Relaxed structures from a DFT study of C on Sc's site in Sc2O3 (Ia-3)

They can include metastable forms and reference structures, such as a clean host or a free molecule. Learned potentials proposed many of the starting structures, and made any amorphous part.

A periodic cell (CO96Sc63, charge -1), relaxed in r2SCAN:
160
Lattice="-9.8336 -9.8336 0 -9.8336 0 -9.8336 0 -9.8336 -9.8336" pbc="T T T"
O -11.211 -11.121 -18.726
O -13.814 -13.351 -18.378
O -16.053 -15.656 -18.272
Sc -12.665 -14.772 -17.213
Sc -11.957 -9.83 -17.214
C -7.855 -9.94 -17.125
Sc -14.766 -12.295 -16.861
Sc -9.899 -7.328 -16.912
O -8.594 -9.075 -16.398
O -13.478 -10.767 -16.15
O -13.784 -16.112 -16.052
O -16.053 -13.812 -16.14
O -10.816 -11.244 -16.03
O -15.587 -18.12 -15.924
O -18.297 -16.12 -15.722
O -13.374 -13.453 -15.693
O -11.21 -8.543 -15.699
Sc -12.302 -16.854 -14.763
Sc -14.753 -14.762 -14.767
Sc -7.291 -7.735 -14.788
Sc -9.835 -14.753 -14.746
Sc -17.208 -12.645 -14.742
Sc -12.33 -11.952 -14.744
Sc -9.893 -9.879 -14.709
Sc -9.826 -4.928 -14.746
O -13.322 -18.362 -13.784
O -16.164 -16.035 -13.815
O -11.241 -13.461 -13.815
O -8.476 -11.133 -13.833
O -13.359 -8.549 -13.833
O -10.785 -16.135 -13.466
O -15.686 -13.357 -13.462
O -13.831 -11.224 -13.467
O -8.9 -8.46 -13.542
O -10.769 -6.315 -13.471
O -13.473 -15.679 -13.363
O -18.377 -13.816 -13.355
O -11.139 -10.777 -13.358
O -8.556 -13.82 -13.343
O -6.202 -8.888 -13.338
Sc -14.749 -17.215 -12.652
Sc -9.836 -12.311 -12.644
Sc -16.85 -14.748 -12.294
Sc -11.959 -14.744 -12.294
Sc -12.66 -9.827 -12.273
Sc -7.718 -9.845 -12.33
Sc -2.82 -9.837 -12.311
Sc -11.938 -4.915 -12.296
Sc -4.907 -12.29 -11.959
Sc -9.823 -7.383 -11.968
Sc -9.837 -17.182 -11.949
Sc -14.752 -12.277 -11.933
O -11.142 -18.707 -11.235
O -8.557 -15.679 -11.242
O -13.476 -13.814 -11.225
O -16.039 -10.768 -11.246
O -6.206 -10.776 -11.24
O -11.103 -8.894 -11.246
O -8.544 -5.851 -11.235
O -10.786 -13.354 -11.124
O -18.736 -11.202 -11.05
O -8.893 -11.233 -11.136
O -13.775 -8.438 -11.139
O -4 -8.443 -11.122
O -5.85 -6.302 -11.126
O -10.77 -3.515 -11.118
O -11.243 -16.028 -10.777
O -16.167 -13.459 -10.774
O -6.307 -13.454 -10.764
O -13.332 -11.13 -10.796
O -3.525 -11.116 -10.751
O -8.426 -8.545 -10.816
O -11.207 -6.202 -10.782
Sc -9.895 -19.611 -9.882
Sc -2.501 -7.706 -9.85
Sc -7.345 -16.854 -9.841
Sc -9.836 -14.741 -9.845
Sc -12.306 -12.639 -9.822
Sc -17.127 -11.927 -9.8
Sc -7.374 -11.942 -9.845
Sc -14.771 -9.852 -9.756
Sc -9.827 -9.833 -9.85
Sc -4.93 -9.836 -9.84
Sc -12.299 -7.725 -9.837
Sc -7.373 -7.019 -9.85
Sc -14.753 -4.922 -9.83
Sc -9.828 -4.907 -9.846
Sc -4.922 -4.896 -9.818
Sc -12.304 -2.806 -9.837
O -15.986 -8.414 -9.116
O -8.438 -13.461 -8.896
O -11.209 -11.124 -8.9
O -6.328 -8.542 -8.899
O -13.357 -6.205 -8.911
O -3.544 -6.208 -8.896
O -8.467 -3.543 -8.87
O -15.584 -11.392 -8.663
O -8.919 -16.137 -8.561
O -10.74 -8.432 -8.561
O -0.997 -8.41 -8.566
O -8.895 -6.284 -8.558
O -13.782 -13.386 -8.532
O -5.862 -11.225 -8.548
O -8.543 -10.769 -8.45
O -11.112 -13.814 -8.435
O -13.418 -8.903 -8.431
O -3.65 -8.897 -8.44
O -6.221 -5.85 -8.45
O -11.13 -3.981 -8.439
O -8.605 -0.703 -8.238
Sc -9.828 -12.295 -7.728
Sc -14.8 -7.444 -7.741
Sc -4.933 -7.368 -7.729
Sc -9.9 -2.507 -7.69
Sc -7.735 -14.766 -7.384
Sc -11.908 -9.83 -7.379
Sc -7.031 -9.832 -7.379
Sc -7.736 -4.898 -7.373
Sc -2.829 -4.893 -7.374
Sc -9.829 -7.367 -7.029
Sc -4.961 -2.387 -7.001
O -13.406 -10.757 -6.324
O -8.543 -8.894 -6.311
O -11.112 -5.845 -6.322
O -1.296 -5.848 -6.314
O -6.222 -4.015 -6.315
O -8.894 -13.381 -6.2
O -10.735 -11.227 -6.197
O -5.86 -8.44 -6.209
O -3.979 -6.316 -6.211
O -8.921 -3.525 -6.202
O -6.326 -11.122 -5.857
O -11.208 -8.536 -5.856
O -8.438 -6.202 -5.861
O -3.519 -3.627 -5.842
O -6.063 -1.476 -5.536
Sc -14.751 -9.809 -4.984
Sc -12.292 -11.939 -4.919
Sc -9.826 -9.829 -4.908
Sc -4.93 -9.829 -4.916
Sc -7.374 -7.723 -4.913
Sc -2.468 -7.025 -4.919
Sc -4.918 -4.911 -4.923
Sc -7.341 -2.818 -4.908
O -6.308 -6.216 -3.986
O -1.371 -3.629 -3.974
O -8.426 -11.12 -3.943
O -8.894 -8.428 -3.624
O -5.84 -3.572 -3.596
O -3.92 -1.397 -3.604
O -11.095 -10.767 -3.509
O -6.208 -8.892 -3.52
O -3.618 -5.862 -3.526
Sc -9.822 -12.281 -2.788
Sc -4.909 -7.378 -2.799
Sc -7.015 -4.919 -2.458
Sc -7.722 -9.82 -2.429
O -3.619 -3.974 -1.394
O -5.842 -6.278 -1.313
O -8.476 -8.529 -0.932

A periodic cell (CO96Sc63, atomic moments summing to 0.7 μB), relaxed in r2SCAN:
160
Lattice="-9.8336 -9.8336 0 -9.8336 0 -9.8336 0 -9.8336 -9.8336" pbc="T T T"
Sc -14.747 -14.745 -19.661
O -11.151 -11.118 -18.701
O -13.808 -13.34 -18.368
O -16.047 -15.641 -18.271
Sc -12.664 -14.763 -17.204
Sc -11.946 -9.848 -17.181
Sc -9.832 -7.366 -16.871
Sc -14.766 -12.297 -16.839
C -7.997 -10.394 -16.615
O -8.374 -9.13 -16.224
O -16.058 -13.815 -16.119
O -13.484 -10.768 -16.131
O -13.791 -16.107 -16.043
O -10.845 -11.272 -16.013
O -15.569 -18.1 -15.905
O -18.283 -16.122 -15.696
O -13.379 -13.459 -15.675
O -11.145 -8.57 -15.681
Sc -14.747 -19.547 -14.796
Sc -12.315 -16.854 -14.764
Sc -7.304 -7.734 -14.751
Sc -14.759 -14.763 -14.749
Sc -9.863 -14.791 -14.723
Sc -17.211 -12.647 -14.72
Sc -12.33 -11.963 -14.72
Sc -9.821 -9.931 -14.727
Sc -14.763 -9.831 -14.732
Sc -9.831 -4.927 -14.73
O -13.366 -18.383 -13.81
O -16.161 -16.042 -13.777
O -11.249 -13.484 -13.785
O -13.351 -8.545 -13.832
O -8.42 -11.154 -13.741
O -13.828 -11.221 -13.453
O -8.893 -8.471 -13.497
O -10.772 -6.316 -13.459
O -10.801 -16.169 -13.447
O -8.564 -13.819 -13.364
O -15.691 -13.361 -13.443
O -13.478 -15.703 -13.343
O -18.389 -13.817 -13.332
O -11.114 -10.798 -13.341
O -6.204 -8.92 -13.335
Sc -14.758 -17.208 -12.621
Sc -9.85 -12.316 -12.602
Sc -11.959 -14.77 -12.271
Sc -16.861 -14.748 -12.272
Sc -12.64 -9.829 -12.275
Sc -7.731 -9.835 -12.263
Sc -2.823 -9.842 -12.284
Sc -11.942 -4.917 -12.279
Sc -9.83 -17.201 -11.928
Sc -14.745 -12.281 -11.922
Sc -4.93 -12.277 -11.939
Sc -9.827 -7.389 -11.949
O -16.038 -10.777 -11.258
O -11.114 -18.752 -11.188
O -8.551 -15.673 -11.245
O -13.47 -13.827 -11.21
O -6.207 -10.762 -11.199
O -11.103 -8.898 -11.22
O -8.544 -5.86 -11.211
O -10.783 -13.372 -11.102
O -8.903 -11.237 -11.09
O -13.773 -8.426 -11.143
O -3.973 -8.439 -11.111
O -5.857 -6.32 -11.098
O -10.772 -3.519 -11.101
O -18.721 -11.209 -11.007
O -11.227 -16.052 -10.754
O -16.153 -13.474 -10.756
O -6.315 -13.446 -10.777
O -13.318 -11.129 -10.797
O -3.519 -11.115 -10.754
O -8.44 -8.545 -10.763
O -11.214 -6.206 -10.768
Sc -9.832 -19.608 -9.825
Sc -7.333 -16.848 -9.832
Sc -9.827 -14.755 -9.823
Sc -12.296 -12.641 -9.828
Sc -17.118 -11.946 -9.786
Sc -7.38 -11.944 -9.811
Sc -14.771 -9.816 -9.799
Sc -9.842 -9.84 -9.813
Sc -4.924 -9.836 -9.812
Sc -12.299 -7.724 -9.825
Sc -2.468 -7.73 -9.816
Sc -7.383 -7.026 -9.815
Sc -9.832 -4.913 -9.823
Sc -4.915 -4.927 -9.823
Sc -12.285 -2.798 -9.816
O -16.002 -8.42 -9.08
O -8.44 -13.465 -8.874
O -11.234 -11.129 -8.871
O -6.315 -8.544 -8.879
O -13.362 -6.2 -8.902
O -3.53 -6.221 -8.885
O -8.447 -3.59 -8.857
O -15.53 -11.379 -8.726
O -8.904 -16.146 -8.542
O -13.784 -13.398 -8.528
O -5.862 -11.225 -8.524
O -10.769 -8.452 -8.525
O -0.942 -8.441 -8.521
O -8.899 -6.302 -8.528
O -11.114 -13.818 -8.427
O -8.553 -10.779 -8.413
O -13.438 -8.9 -8.428
O -3.626 -8.904 -8.421
O -6.207 -5.85 -8.412
O -11.124 -3.981 -8.424
O -8.377 -0.893 -8.06
Sc -9.845 -12.301 -7.702
Sc -14.8 -7.423 -7.743
Sc -4.922 -7.38 -7.707
Sc -9.86 -2.506 -7.658
Sc -7.729 -14.764 -7.369
Sc -11.963 -9.837 -7.367
Sc -7.034 -9.837 -7.353
Sc -7.735 -4.924 -7.36
Sc -2.806 -4.921 -7.367
Sc -4.95 -2.436 -7.139
Sc -9.841 -7.389 -7.009
O -13.561 -10.784 -6.312
O -8.557 -8.909 -6.285
O -11.124 -5.867 -6.306
O -1.271 -5.881 -6.32
O -6.228 -3.882 -6.316
O -8.902 -13.379 -6.181
O -10.811 -11.239 -6.181
O -5.866 -8.44 -6.191
O -3.975 -6.31 -6.197
O -8.943 -3.588 -6.177
O -6.858 -1.096 -6.232
O -3.527 -3.627 -5.864
O -6.33 -11.124 -5.832
O -11.243 -8.558 -5.84
O -8.444 -6.219 -5.842
Sc -12.332 -11.949 -4.904
Sc -9.848 -9.84 -4.893
Sc -7.381 -7.728 -4.895
Sc -2.448 -7.04 -4.912
Sc -4.919 -4.891 -4.926
Sc -7.464 -2.821 -4.921
O -6.307 -6.184 -3.993
O -1.389 -3.625 -3.965
O -8.451 -11.125 -3.926
O -5.886 -3.476 -3.655
O -8.908 -8.443 -3.614
O -4.015 -1.369 -3.631
O -11.135 -10.78 -3.494
O -6.21 -8.875 -3.502
O -3.621 -5.839 -3.538
Sc -9.834 -12.283 -2.765
Sc -4.904 -7.361 -2.804
Sc -7.02 -4.905 -2.459
Sc -7.722 -9.826 -2.423
O -3.623 -3.957 -1.392
O -5.837 -6.267 -1.315
O -8.453 -8.527 -0.924

A periodic cell (CO48Sc31, atomic moments summing to 0.7 μB), relaxed in r2SCAN:
80
Lattice="0 0 -9.8336 0 9.8336 0 9.8336 0 0" pbc="T T T"
Sc 2.375 2.818 -9.828
Sc 4.918 4.895 -9.796
Sc 7.374 7.026 -9.798
Sc 2.538 7.728 -9.828
Sc 4.92 9.706 -9.777
O 6.298 3.622 -8.87
O 1.391 6.294 -8.872
O 8.52 8.572 -8.888
O 4.094 8.264 -8.661
O 8.794 1.443 -8.565
O 0.896 3.603 -8.568
O 2.975 1.095 -8.526
O 5.891 6.267 -8.524
O 6.099 0.94 -8.421
O 3.6 3.879 -8.431
O 8.571 5.887 -8.406
O 1.46 9.136 -8.363
C 1.837 0.562 -7.974
Sc 0.005 7.368 -7.699
Sc 4.886 2.436 -7.602
Sc 7.721 0.008 -7.379
Sc 2.107 4.925 -7.366
Sc 7.021 4.929 -7.358
Sc 9.807 2.508 -7.09
Sc 4.872 7.42 -6.998
O 1.46 0.897 -6.701
O 8.563 3.984 -6.31
O 3.629 5.792 -6.309
O 6.247 8.901 -6.313
O 5.905 3.541 -6.203
O 0.938 6.294 -6.196
O 8.911 8.441 -6.215
O 4.139 1.536 -6.021
O 8.526 1.284 -5.876
O 1.394 3.585 -5.887
O 6.31 6.208 -5.828
O 3.673 8.409 -5.654
Sc 2.555 2.113 -4.955
Sc 7.393 2.789 -4.907
Sc 0.018 4.911 -4.909
Sc 4.935 4.911 -4.904
Sc 2.502 7.007 -4.906
Sc 7.37 7.718 -4.911
Sc 0.003 9.77 -4.91
Sc 4.899 9.815 -4.946
O 3.522 3.616 -3.958
O 8.462 6.211 -3.969
O 1.392 8.52 -3.971
O 6.365 1.281 -3.94
O 0.95 1.379 -3.746
O 8.897 3.529 -3.637
O 4.003 6.265 -3.595
O 5.914 8.417 -3.586
O 3.638 0.93 -3.491
O 6.213 3.961 -3.513
O 1.294 5.834 -3.491
O 8.582 8.916 -3.537
Sc 4.92 2.425 -2.796
Sc 0.021 7.372 -2.785
Sc 7.715 4.928 -2.461
Sc 2.121 9.823 -2.491
Sc 7.026 9.831 -2.452
Sc 2.82 4.896 -2.446
Sc 9.828 2.468 -2.159
Sc 4.933 7.352 -2.108
O 8.551 0.969 -1.409
O 1.272 3.983 -1.378
O 6.204 5.843 -1.367
O 3.639 8.894 -1.409
O 5.815 1.354 -1.263
O 8.875 6.333 -1.279
O 3.952 3.472 -1.25
O 0.94 8.466 -1.242
O 1.412 1.318 -1.032
O 8.433 3.643 -0.952
O 3.521 6.179 -0.928
O 6.319 8.541 -0.888
Sc 0.008 0.098 -0.019
Sc 7.308 2.134 -0.013
Sc 9.817 4.96 -0.019

A periodic cell (CO48Sc31, charge +1), relaxed in HSE06:
80
Lattice="0 0 -9.8336 0 9.8336 0 9.8336 0 0" pbc="T T T"
Sc 4.898 0.011 -9.79
Sc 2.57 7.693 -9.829
O 3.683 1.423 -9.08
O 6.306 3.616 -8.912
O 1.376 6.269 -8.856
O 8.55 8.537 -8.866
O 4.12 8.287 -8.725
O 0.947 3.559 -8.555
O 8.916 1.382 -8.539
O 5.917 6.279 -8.55
O 6.257 0.928 -8.437
O 3.628 4.037 -8.441
O 8.553 5.835 -8.449
O 1.466 8.972 -8.042
Sc 4.877 2.408 -7.742
Sc 9.76 7.266 -7.675
Sc 2.122 4.92 -7.387
Sc 7.012 4.892 -7.391
Sc 7.741 9.827 -7.377
Sc 4.925 7.375 -7.17
Sc 9.807 2.517 -7.072
C 1.97 9.399 -6.927
O 1.439 0.625 -6.392
O 8.566 3.964 -6.332
O 3.61 5.984 -6.308
O 2.877 8.752 -6.299
O 6.113 8.888 -6.319
O 5.891 3.572 -6.222
O 0.906 6.238 -6.181
O 8.861 8.428 -6.172
O 4.084 1.544 -6.087
O 8.53 1.287 -5.866
O 1.389 3.52 -5.896
O 6.308 6.216 -5.885
Sc 4.929 4.944 -4.951
Sc 4.987 0.164 -4.943
Sc 2.566 2.123 -4.904
Sc 7.374 2.83 -4.943
Sc 9.826 4.877 -4.897
Sc 2.372 6.982 -4.887
Sc 7.326 7.701 -4.915
Sc 9.754 9.801 -4.795
O 6.343 1.308 -4.006
O 3.536 3.654 -3.982
O 8.452 6.202 -3.966
O 1.39 8.524 -3.933
O 0.956 1.375 -3.671
O 3.956 6.352 -3.656
O 5.835 8.484 -3.652
O 8.884 3.516 -3.637
O 3.655 0.943 -3.51
O 6.214 3.994 -3.548
O 1.288 5.853 -3.542
O 8.539 8.871 -3.487
Sc 4.942 2.487 -2.794
Sc 0.001 7.363 -2.764
Sc 2.831 4.927 -2.462
Sc 7.725 4.914 -2.457
Sc 2.131 0.007 -2.429
Sc 7.011 0.002 -2.435
Sc 0.028 2.477 -2.126
Sc 4.932 7.404 -2.121
O 8.573 0.931 -1.386
O 1.305 3.996 -1.418
O 6.225 5.872 -1.395
O 3.639 8.891 -1.424
O 5.911 1.408 -1.319
O 4.004 3.569 -1.319
O 8.902 6.305 -1.286
O 0.963 8.46 -1.19
O 1.387 1.31 -0.951
O 8.473 3.623 -0.951
O 3.536 6.208 -0.963
O 6.361 8.546 -0.968
Sc 9.812 0.066 -0.052
Sc 7.364 2.117 0
Sc 2.51 2.817 -0.005
Sc 0.026 4.92 -0.023
Sc 4.94 4.911 -0.01
Sc 7.392 7.041 -0.021

A periodic cell (CO48Sc31, net moment 1 μB), relaxed in HSE06:
80
Lattice="0 0 -9.8336 0 9.8336 0 9.8336 0 0" pbc="T T T"
Sc 4.898 0.018 -9.803
Sc 2.563 7.717 -9.798
O 3.701 1.446 -9.115
O 6.308 3.625 -8.918
O 1.39 6.252 -8.863
O 8.53 8.545 -8.874
O 4.143 8.29 -8.736
O 0.94 3.545 -8.552
O 8.909 1.389 -8.538
O 5.908 6.287 -8.548
O 6.255 0.932 -8.445
O 3.627 4.04 -8.447
O 8.562 5.853 -8.444
O 1.45 8.925 -8.032
Sc 4.877 2.413 -7.752
Sc 9.806 7.323 -7.656
Sc 2.106 4.907 -7.389
Sc 7.019 4.909 -7.392
Sc 7.726 9.825 -7.375
Sc 4.888 7.395 -7.156
Sc 9.825 2.474 -7.056
C 1.825 9.259 -6.761
O 1.453 0.683 -6.372
O 8.566 3.948 -6.335
O 3.596 5.957 -6.318
O 6.095 8.896 -6.329
O 5.897 3.58 -6.227
O 0.894 6.217 -6.184
O 8.784 8.395 -6.186
O 2.962 8.729 -6.214
O 4.106 1.578 -6.079
O 8.521 1.266 -5.868
O 1.385 3.527 -5.885
O 6.292 6.218 -5.881
Sc 4.938 0.145 -4.97
Sc 4.919 4.944 -4.954
Sc 2.545 2.103 -4.923
Sc 7.375 2.816 -4.95
Sc 9.818 4.87 -4.897
Sc 2.366 7.009 -4.921
Sc 7.305 7.702 -4.905
Sc 0.003 9.734 -4.894
O 6.322 1.303 -4.02
O 3.527 3.653 -3.988
O 8.437 6.192 -3.966
O 1.398 8.508 -3.878
O 0.945 1.359 -3.669
O 3.946 6.356 -3.664
O 5.822 8.487 -3.65
O 8.878 3.506 -3.635
O 6.208 3.991 -3.554
O 3.643 0.945 -3.513
O 1.272 5.849 -3.543
O 8.547 8.863 -3.51
Sc 4.936 2.488 -2.807
Sc 9.824 7.364 -2.758
Sc 7.023 0.001 -2.461
Sc 2.823 4.936 -2.47
Sc 7.718 4.907 -2.459
Sc 2.123 0.007 -2.428
Sc 0.024 2.463 -2.13
Sc 4.919 7.408 -2.122
O 8.577 0.926 -1.378
O 1.299 3.996 -1.42
O 6.217 5.872 -1.402
O 3.635 8.9 -1.421
O 5.917 1.413 -1.335
O 4.002 3.577 -1.326
O 8.896 6.298 -1.283
O 0.953 8.462 -1.166
O 8.467 3.621 -0.952
O 3.529 6.218 -0.961
O 6.362 8.547 -0.979
O 1.386 1.312 -0.949
Sc 9.822 0.066 -0.019
Sc 7.365 2.118 -0.009
Sc 2.507 2.825 -0.011
Sc 0.019 4.923 -0.009
Sc 4.938 4.92 -0.015
Sc 7.394 7.038 -0.013

A periodic cell (CO48Sc31, charge -1), relaxed in HSE06:
80
Lattice="0 0 -9.8336 0 9.8336 0 9.8336 0 0" pbc="T T T"
Sc 4.923 4.926 -9.816
Sc 7.36 7.025 -9.832
Sc 2.556 7.725 -9.821
Sc 4.885 9.815 -9.764
O 3.695 1.442 -9.133
O 6.293 3.618 -8.906
O 1.371 6.296 -8.865
O 8.486 8.536 -8.893
O 4.085 8.265 -8.682
O 8.87 1.426 -8.581
O 0.923 3.565 -8.566
O 3.603 4.016 -8.455
O 5.902 6.274 -8.535
O 6.238 0.925 -8.436
O 8.554 5.846 -8.439
O 1.226 9.138 -8.241
Sc 4.857 2.39 -7.738
Sc 9.773 7.312 -7.688
Sc 7.75 0.003 -7.382
Sc 2.102 4.918 -7.379
Sc 6.988 4.917 -7.378
C 1.969 9.738 -7.302
Sc 9.772 2.518 -7.084
Sc 4.861 7.444 -7.008
O 1.235 0.756 -6.571
O 8.553 3.991 -6.317
O 3.603 5.811 -6.303
O 6.252 8.915 -6.324
O 5.899 3.558 -6.219
O 0.921 6.274 -6.198
O 8.887 8.42 -6.187
O 4.081 1.557 -6.077
O 8.486 1.3 -5.866
O 1.373 3.544 -5.897
O 6.3 6.217 -5.85
O 3.777 8.342 -5.539
Sc 4.902 0.021 -4.982
Sc 2.557 2.11 -4.941
Sc 7.363 2.812 -4.926
Sc 0.014 4.902 -4.903
Sc 4.925 4.911 -4.937
Sc 2.508 7.01 -4.899
Sc 7.341 7.717 -4.911
Sc 9.784 9.787 -4.863
O 6.344 1.302 -3.968
O 3.522 3.621 -3.984
O 8.461 6.205 -3.972
O 1.373 8.534 -3.959
O 0.941 1.376 -3.702
O 8.894 3.53 -3.635
O 4.005 6.252 -3.591
O 5.909 8.445 -3.601
O 3.631 0.952 -3.499
O 6.217 3.979 -3.534
O 1.293 5.847 -3.513
O 8.56 8.89 -3.515
Sc 4.936 2.448 -2.807
Sc 0.017 7.364 -2.792
Sc 2.122 0.003 -2.465
Sc 7.002 0.001 -2.457
Sc 2.836 4.914 -2.46
Sc 7.723 4.921 -2.463
Sc 0.012 2.476 -2.135
Sc 4.936 7.387 -2.117
O 8.551 0.958 -1.413
O 1.289 3.99 -1.411
O 6.215 5.858 -1.388
O 3.628 8.885 -1.424
O 5.885 1.387 -1.31
O 4.001 3.567 -1.321
O 8.893 6.31 -1.292
O 0.94 8.464 -1.228
O 1.369 1.305 -0.976
O 8.455 3.636 -0.954
O 3.521 6.21 -0.938
O 6.337 8.536 -0.944
Sc 9.781 0.056 -0.063
Sc 7.331 2.124 -0.014
Sc 2.501 2.82 -0.02
Sc 0.012 4.934 -0.026

A periodic cell (CO48Sc31, charge +1), relaxed in DD-RSH-CAM:
80
Lattice="0 0 -9.8336 0 9.8336 0 9.8336 0 0" pbc="T T T"
Sc 4.9 0.012 -9.792
O 3.7 1.439 -9.097
O 6.302 3.612 -8.909
O 1.375 6.278 -8.857
O 8.553 8.533 -8.865
O 4.122 8.288 -8.721
O 0.946 3.566 -8.553
O 5.92 6.272 -8.552
O 8.913 1.382 -8.539
O 8.552 5.84 -8.455
O 6.264 0.927 -8.442
O 3.625 4.039 -8.449
O 1.458 8.957 -8.013
Sc 4.881 2.409 -7.747
Sc 9.757 7.264 -7.671
Sc 2.119 4.919 -7.393
Sc 7.012 4.895 -7.395
Sc 7.748 9.831 -7.378
Sc 4.935 7.366 -7.176
Sc 9.798 2.524 -7.077
C 1.955 9.38 -6.909
O 1.435 0.597 -6.377
O 8.562 3.966 -6.329
O 3.604 5.988 -6.305
O 2.851 8.734 -6.29
O 6.115 8.887 -6.314
O 5.895 3.581 -6.225
O 0.905 6.227 -6.185
O 8.852 8.428 -6.171
O 4.087 1.544 -6.087
O 8.535 1.293 -5.866
O 1.384 3.509 -5.9
O 6.304 6.221 -5.889
Sc 5.002 0.174 -4.938
Sc 2.571 2.124 -4.904
Sc 7.378 2.839 -4.941
Sc 4.931 4.949 -4.949
Sc 9.823 4.875 -4.897
Sc 2.362 6.977 -4.886
Sc 7.323 7.699 -4.91
Sc 9.753 9.8 -4.795
O 6.346 1.318 -4.001
O 3.543 3.652 -3.983
O 8.456 6.205 -3.962
O 1.379 8.52 -3.923
O 0.959 1.367 -3.665
O 3.951 6.349 -3.657
O 8.886 3.521 -3.632
O 6.217 3.995 -3.555
O 5.837 8.493 -3.649
O 3.658 0.95 -3.516
O 1.287 5.849 -3.546
O 8.535 8.869 -3.49
Sc 4.946 2.494 -2.789
Sc 9.832 7.363 -2.764
Sc 2.834 4.928 -2.464
Sc 7.724 4.914 -2.456
Sc 2.138 0.008 -2.43
Sc 7.011 0.001 -2.435
Sc 0.027 2.48 -2.122
Sc 4.932 7.404 -2.125
O 8.57 0.934 -1.385
O 1.31 3.995 -1.413
O 6.227 5.875 -1.393
O 3.641 8.889 -1.423
O 5.915 1.403 -1.324
O 4 3.577 -1.325
O 8.903 6.3 -1.289
O 0.968 8.473 -1.187
O 1.381 1.311 -0.953
O 8.478 3.622 -0.953
O 3.543 6.211 -0.967
O 6.356 8.543 -0.97
Sc 9.803 0.071 -0.053
Sc 7.362 2.119 -0.004
Sc 2.511 2.82 -0.01
Sc 0.025 4.92 -0.022
Sc 4.943 4.909 -0.015
Sc 7.393 7.034 -0.026
Sc 2.581 7.692 0

A periodic cell (CO48Sc31, net moment 1 μB), relaxed in DD-RSH-CAM:
80
Lattice="0 0 -9.8336 0 9.8336 0 9.8336 0 0" pbc="T T T"
Sc 4.904 0.017 -9.807
Sc 2.567 7.714 -9.8
O 3.722 1.46 -9.131
O 6.304 3.622 -8.916
O 1.387 6.256 -8.861
O 8.534 8.546 -8.87
O 4.143 8.291 -8.737
O 0.942 3.552 -8.551
O 6.26 0.933 -8.451
O 8.906 1.383 -8.533
O 3.62 4.04 -8.455
O 8.56 5.859 -8.45
O 5.912 6.28 -8.544
O 1.446 8.91 -8.011
Sc 4.882 2.417 -7.758
Sc 9.807 7.326 -7.651
Sc 2.106 4.908 -7.391
Sc 7.022 4.911 -7.393
Sc 7.722 9.826 -7.374
Sc 4.892 7.391 -7.16
Sc 9.822 2.477 -7.059
C 1.812 9.238 -6.744
O 1.447 0.656 -6.352
O 8.566 3.947 -6.33
O 3.595 5.959 -6.313
O 6.092 8.891 -6.32
O 5.903 3.588 -6.234
O 0.897 6.209 -6.188
O 8.778 8.402 -6.187
O 2.944 8.715 -6.211
O 4.109 1.579 -6.086
O 8.525 1.271 -5.872
O 1.381 3.515 -5.89
O 6.285 6.224 -5.883
Sc 4.945 0.152 -4.968
Sc 7.375 2.819 -4.951
Sc 4.918 4.941 -4.956
Sc 2.548 2.099 -4.929
Sc 9.82 4.872 -4.897
Sc 2.361 7.013 -4.925
Sc 7.307 7.701 -4.906
Sc 9.831 9.739 -4.886
O 6.32 1.307 -4.018
O 3.531 3.648 -3.987
O 8.443 6.196 -3.96
O 1.388 8.507 -3.87
O 0.948 1.353 -3.663
O 3.948 6.351 -3.664
O 8.876 3.513 -3.632
O 6.212 3.988 -3.559
O 5.824 8.492 -3.65
O 3.638 0.946 -3.522
O 1.275 5.851 -3.549
O 8.543 8.861 -3.512
Sc 4.934 2.487 -2.807
Sc 9.826 7.365 -2.76
Sc 7.024 0.001 -2.462
Sc 2.823 4.938 -2.476
Sc 7.718 4.909 -2.457
Sc 2.122 0.009 -2.425
Sc 0.023 2.464 -2.129
Sc 4.92 7.41 -2.123
O 8.574 0.927 -1.375
O 1.303 3.996 -1.415
O 6.221 5.876 -1.393
O 3.634 8.898 -1.418
O 5.923 1.408 -1.34
O 4 3.588 -1.335
O 8.895 6.296 -1.285
O 0.958 8.471 -1.165
O 8.474 3.619 -0.954
O 3.534 6.223 -0.967
O 6.358 8.546 -0.985
O 1.379 1.317 -0.948
Sc 9.818 0.068 -0.02
Sc 7.366 2.117 -0.009
Sc 2.509 2.828 -0.018
Sc 0.019 4.925 -0.007
Sc 4.936 4.922 -0.015
Sc 7.394 7.04 -0.012
